Relaxed structures: Cd3ZnSe2Te2

In Cd3ZnSe2Te2, one Se atom in 8 (site 1 of 2) was replaced by P or S. All runs used one cell of 32 atoms, in which the atoms and the lattice relaxed.

Cd3ZnSe2Te2 (R3m), relaxed in r2SCAN+SOC:
{"group": "R3m", "cell": {"a": 4.407, "c": 43.26}, "sites": [["Cd", "3a", 0, 0, 0.2501], ["Cd", "3a", 0, 0, 0.503], ["Cd", "3a", 0, 0, 0.9978], ["Se", "3a", 0, 0, 0.3115], ["Se", "3a", 0, 0, 0.5642], ["Te", "3a", 0, 0, 0.0634], ["Te", "3a", 0, 0, 0.8105], ["Zn", "3a", 0, 0, 0.7494]]}

Cd3ZnSe2Te2 (R3m), relaxed in HISS:
{"group": "R3m", "cell": {"a": 4.391, "c": 43.113}, "sites": [["Cd", "3a", 0, 0, 0.0023], ["Cd", "3a", 0, 0, 0.497], ["Cd", "3a", 0, 0, 0.7499], ["Se", "3a", 0, 0, 0.4359], ["Se", "3a", 0, 0, 0.6885], ["Te", "3a", 0, 0, 0.1893], ["Te", "3a", 0, 0, 0.9367], ["Zn", "3a", 0, 0, 0.2506]]}

Cd3ZnSe2Te2 (R3m), relaxed in HSE06:
{"group": "R3m", "cell": {"a": 4.417, "c": 43.36}, "sites": [["Cd", "3a", 0, 0, 0.2501], ["Cd", "3a", 0, 0, 0.503], ["Cd", "3a", 0, 0, 0.9977], ["Se", "3a", 0, 0, 0.3115], ["Se", "3a", 0, 0, 0.5641], ["Te", "3a", 0, 0, 0.0633], ["Te", "3a", 0, 0, 0.8107], ["Zn", "3a", 0, 0, 0.7495]]}

P substituting for Se (site 1 of 2) in Cd3ZnSe2Te2 (R3m), 1 in 8, relaxed in r2SCAN:
{"group": "R3m", "cell": {"a": 8.748, "c": 43.45}, "sites": [["Cd", "3a", 0, 0, 0.0075], ["Cd", "3a", 0, 0, 0.4973], ["Cd", "3a", 0, 0, 0.7494], ["Cd", "9b", 0.0197, 0.5098, 0.7492], ["Cd", "9b", 0.1672, 0.3345, 0.8305], ["Cd", "9b", 0.1676, 0.3353, 0.3379], ["P", "3a", 0, 0, 0.064], ["Se", "3a", 0, 0, 0.8111], ["Se", "9b", 0.0031, 0.5016, 0.0646], ["Se", "9b", 0.1672, 0.3343, 0.1444], ["Te", "3a", 0, 0, 0.3105], ["Te", "3a", 0, 0, 0.5631], ["Te", "9b", 0.1667, 0.3335, 0.8964], ["Te", "9b", 0.1682, 0.3365, 0.6435], ["Zn", "3a", 0, 0, 0.2495], ["Zn", "9b", 0, 0.5, 0.2493]]}

P substituting for Se (site 1 of 2) in Cd3ZnSe2Te2 (R3m), 1 in 8, relaxed in PBEsol:
{"group": "R3m", "cell": {"a": 8.672, "c": 43.031}, "sites": [["Cd", "3a", 0, 0, 0.0074], ["Cd", "3a", 0, 0, 0.4974], ["Cd", "3a", 0, 0, 0.7494], ["Cd", "9b", 0.0194, 0.5097, 0.7491], ["Cd", "9b", 0.1673, 0.3346, 0.8306], ["Cd", "9b", 0.1678, 0.3356, 0.3378], ["P", "3a", 0, 0, 0.0641], ["Se", "3a", 0, 0, 0.8111], ["Se", "9b", 0.0035, 0.5017, 0.0647], ["Se", "9b", 0.1672, 0.3345, 0.1444], ["Te", "3a", 0, 0, 0.3106], ["Te", "3a", 0, 0, 0.5631], ["Te", "9b", 0.1667, 0.3335, 0.8963], ["Te", "9b", 0.1684, 0.3369, 0.6436], ["Zn", "3a", 0, 0, 0.2495], ["Zn", "9b", 0.1667, 0.3334, 0.5826]]}

P substituting for Se (site 1 of 2) in Cd3ZnSe2Te2 (R3m), 1 in 8, relaxed in r2SCAN+SOC:
{"group": "R3m", "cell": {"a": 8.758, "c": 43.354}, "sites": [["Cd", "3a", 0, 0, 0.0075], ["Cd", "3a", 0, 0, 0.4971], ["Cd", "3a", 0, 0, 0.7493], ["Cd", "9b", 0.02, 0.51, 0.749], ["Cd", "9b", 0.1673, 0.3345, 0.8304], ["Cd", "9b", 0.1677, 0.3354, 0.3379], ["P", "3a", 0, 0, 0.0642], ["Se", "3a", 0, 0, 0.8111], ["Se", "9b", 0.0032, 0.5016, 0.0648], ["Se", "9b", 0.1672, 0.3343, 0.1445], ["Te", "3a", 0, 0, 0.3106], ["Te", "3a", 0, 0, 0.5632], ["Te", "9b", 0.1668, 0.3335, 0.8964], ["Te", "9b", 0.1682, 0.3365, 0.6436], ["Zn", "3a", 0, 0, 0.2495], ["Zn", "9b", 0.1667, 0.3334, 0.5826]]}

P substituting for Se (site 1 of 2) in Cd3ZnSe2Te2 (R3m), 1 in 8, relaxed in HSE06:
{"group": "R3m", "cell": {"a": 8.763, "c": 43.604}, "sites": [["Cd", "3a", 0, 0, 0.0077], ["Cd", "3a", 0, 0, 0.4971], ["Cd", "3a", 0, 0, 0.7495], ["Cd", "9b", 0.0193, 0.5097, 0.7493], ["Cd", "9b", 0.1673, 0.3345, 0.8304], ["Cd", "9b", 0.1676, 0.3352, 0.338], ["P", "3a", 0, 0, 0.0641], ["Se", "3a", 0, 0, 0.811], ["Se", "9b", 0.0027, 0.5014, 0.0645], ["Se", "9b", 0.1671, 0.3342, 0.1445], ["Te", "3a", 0, 0, 0.3106], ["Te", "3a", 0, 0, 0.5629], ["Te", "9b", 0.1667, 0.3334, 0.8962], ["Te", "9b", 0.1682, 0.3365, 0.6437], ["Zn", "3a", 0, 0, 0.2494], ["Zn", "9b", 0.0001, 0.5, 0.2493]]}

S substituting for Se (site 1 of 2) in Cd3ZnSe2Te2 (R3m), 1 in 8, relaxed in r2SCAN:
{"group": "R3m", "cell": {"a": 8.792, "c": 43.143}, "sites": [["Cd", "3a", 0, 0, 0.2498], ["Cd", "3a", 0, 0, 0.5054], ["Cd", "3a", 0, 0, 0.9973], ["Cd", "9b", 0, 0.5, 0.9978], ["Cd", "9b", 0.0086, 0.5043, 0.2494], ["Cd", "9b", 0.167, 0.3341, 0.8364], ["S", "3a", 0, 0, 0.5644], ["Se", "3a", 0, 0, 0.3114], ["Se", "9b", 0.001, 0.5005, 0.5643], ["Se", "9b", 0.0011, 0.5006, 0.311], ["Te", "3a", 0, 0, 0.0634], ["Te", "3a", 0, 0, 0.8106], ["Te", "9b", 0.1667, 0.3334, 0.3968], ["Te", "9b", 0.1681, 0.3362, 0.1443], ["Zn", "3a", 0, 0, 0.7495], ["Zn", "9b", 0.1669, 0.3338, 0.0829]]}

S substituting for Se (site 1 of 2) in Cd3ZnSe2Te2 (R3m), 1 in 8, relaxed in PBEsol:
{"group": "R3m", "cell": {"a": 8.716, "c": 42.748}, "sites": [["Cd", "3a", 0, 0, 0.0055], ["Cd", "3a", 0, 0, 0.4973], ["Cd", "3a", 0, 0, 0.7497], ["Cd", "9b", 0.0001, 0.5, 0.4978], ["Cd", "9b", 0.0088, 0.5044, 0.7494], ["Cd", "9b", 0.1671, 0.3342, 0.3364], ["S", "3a", 0, 0, 0.0645], ["Se", "3a", 0, 0, 0.8114], ["Se", "9b", 0.0011, 0.5005, 0.8111], ["Se", "9b", 0.0011, 0.5006, 0.0643], ["Te", "3a", 0, 0, 0.3106], ["Te", "3a", 0, 0, 0.5634], ["Te", "9b", 0.1667, 0.3334, 0.8968], ["Te", "9b", 0.1682, 0.3364, 0.6443], ["Zn", "3a", 0, 0, 0.2494], ["Zn", "9b", 0.1669, 0.3338, 0.5829]]}

S substituting for Se (site 1 of 2) in Cd3ZnSe2Te2 (R3m), 1 in 8, relaxed in r2SCAN+SOC:
{"group": "R3m", "cell": {"a": 8.791, "c": 43.14}, "sites": [["Cd", "3a", 0, 0, 0.0028], ["Cd", "3a", 0, 0, 0.4946], ["Cd", "3a", 0, 0, 0.7502], ["Cd", "9b", 0.0007, 0.5004, 0.4969], ["Cd", "9b", 0.1667, 0.3334, 0.3356], ["Cd", "9b", 0.171, 0.342, 0.0839], ["S", "3a", 0, 0, 0.4355], ["Se", "3a", 0, 0, 0.6886], ["Se", "9b", 0.1672, 0.3344, 0.7691], ["Se", "9b", 0.1672, 0.3345, 0.0223], ["Te", "3a", 0, 0, 0.1894], ["Te", "3a", 0, 0, 0.9367], ["Te", "9b", 0, 0.5, 0.9366], ["Te", "9b", 0.0028, 0.5014, 0.1891], ["Zn", "3a", 0, 0, 0.2505], ["Zn", "9b", 0.0005, 0.5002, 0.2504]]}

S substituting for Se (site 1 of 2) in Cd3ZnSe2Te2 (R3m), 1 in 8, relaxed in HISS:
{"group": "R3m", "cell": {"a": 8.758, "c": 42.996}, "sites": [["Cd", "3a", 0, 0, 0.0054], ["Cd", "3a", 0, 0, 0.4972], ["Cd", "3a", 0, 0, 0.7498], ["Cd", "9b", 0, 0.5, 0.4977], ["Cd", "9b", 0.0085, 0.5043, 0.7494], ["Cd", "9b", 0.167, 0.334, 0.3364], ["S", "3a", 0, 0, 0.0644], ["Se", "3a", 0, 0, 0.8114], ["Se", "9b", 0.0009, 0.5005, 0.0642], ["Se", "9b", 0.0011, 0.5006, 0.811], ["Te", "3a", 0, 0, 0.3108], ["Te", "3a", 0, 0, 0.5632], ["Te", "9b", 0.1667, 0.3333, 0.8966], ["Te", "9b", 0.1681, 0.3361, 0.6445], ["Zn", "3a", 0, 0, 0.2495], ["Zn", "9b", 0.1669, 0.3338, 0.583]]}

S substituting for Se (site 1 of 2) in Cd3ZnSe2Te2 (R3m), 1 in 8, relaxed in HSE06:
{"group": "R3m", "cell": {"a": 8.811, "c": 43.243}, "sites": [["Cd", "3a", 0, 0, 0.0054], ["Cd", "3a", 0, 0, 0.4972], ["Cd", "3a", 0, 0, 0.7498], ["Cd", "9b", 0, 0.5, 0.4977], ["Cd", "9b", 0.0084, 0.5042, 0.7494], ["Cd", "9b", 0.167, 0.3341, 0.3363], ["S", "3a", 0, 0, 0.0644], ["Se", "3a", 0, 0, 0.8114], ["Se", "9b", 0.0009, 0.5005, 0.0642], ["Se", "9b", 0.0011, 0.5006, 0.811], ["Te", "3a", 0, 0, 0.3108], ["Te", "3a", 0, 0, 0.5632], ["Te", "9b", 0.1667, 0.3334, 0.8966], ["Te", "9b", 0.1681, 0.3362, 0.6445], ["Zn", "3a", 0, 0, 0.2495], ["Zn", "9b", 0.1669, 0.3338, 0.583]]}
